Computed properties of Rb2Pb3Te5 (C2/m)

Rb2Pb3Te5 was derived from Rb2Ge3Te5 (C2/m) by replacing Ge by Pb.

The DFT code relaxed the cell in r2SCAN, with the DFT code's soft PAW datasets, plane waves to 500 eV, Gaussian smearing of 0.02 eV. A copy was also relaxed with the hybrid HSE06 and PBEsol.

Computing times, on virtual CPUs of a shared AMD EPYC server
Method | k-points | One run
r2SCAN | 6×6×6 | 2.3 min on 2 CPUs
PBEsol | 6×6×6 | 2.7 min on 1 CPU
r2SCAN+SOC | 6×6×6 | 2.1 min on 6 CPUs
HSE06 | 4×4×4 | 55 s on 6 CPUs
HISS | 4×4×4 | 61 s on 6 CPUs
One run is the wall time to compute the 10-atom cell from scratch, at fixed geometry with those k-points, plus any analysis of its bands, orbitals and charges, which differs between methods. Semilocal runs correct the energies, forces and stresses of HSE06 and HISS for a coarse k-mesh, and a single run's time leaves them out.

Spin-orbit coupling is left out of the properties listed below, though the crystal holds Pb and Te. The HSE06 k-mesh is coarse, which can put its gap about 0.1 eV off.

Property | Method and value
Band gap (eV) | r2SCAN gives 0.05, HSE06 gives 0.27, PBEsol gives 0.00
Formation energy (eV/atom) | r2SCAN gives −0.648, HSE06 gives −0.581, PBEsol gives −0.464
Volume per atom (Å³) | r2SCAN gives 41.27, HSE06 gives 41.62, PBEsol gives 39.01
Bulk modulus (GPa) | r2SCAN gives 17, PBEsol gives 18

At 0 K, PBEsol finds no imaginary vibration at the zone centre.

The crystal is monoclinic (C2/m). Its primitive cell in JSON:
{"lattice_angstrom": [[0.0, -4.6832, 0.0], [-8.5748, 2.3416, 0.4634], [-2.6488, 2.3416, -10.1347]], "species": ["Pb", "Pb", "Pb", "Rb", "Rb", "Te", "Te", "Te", "Te", "Te"], "fractional": [[0.0, 0.0, 0.0], [0.5719, 0.8181, 0.3257], [0.4281, 0.1819, 0.6743], [0.8259, 0.4081, 0.2437], [0.1741, 0.5919, 0.7563], [0.5, 0.5, 0.5], [0.8256, 0.957, 0.6942], [0.1744, 0.043, 0.3058], [0.6, 0.2681, 0.9319], [0.4, 0.7319, 0.0681]]}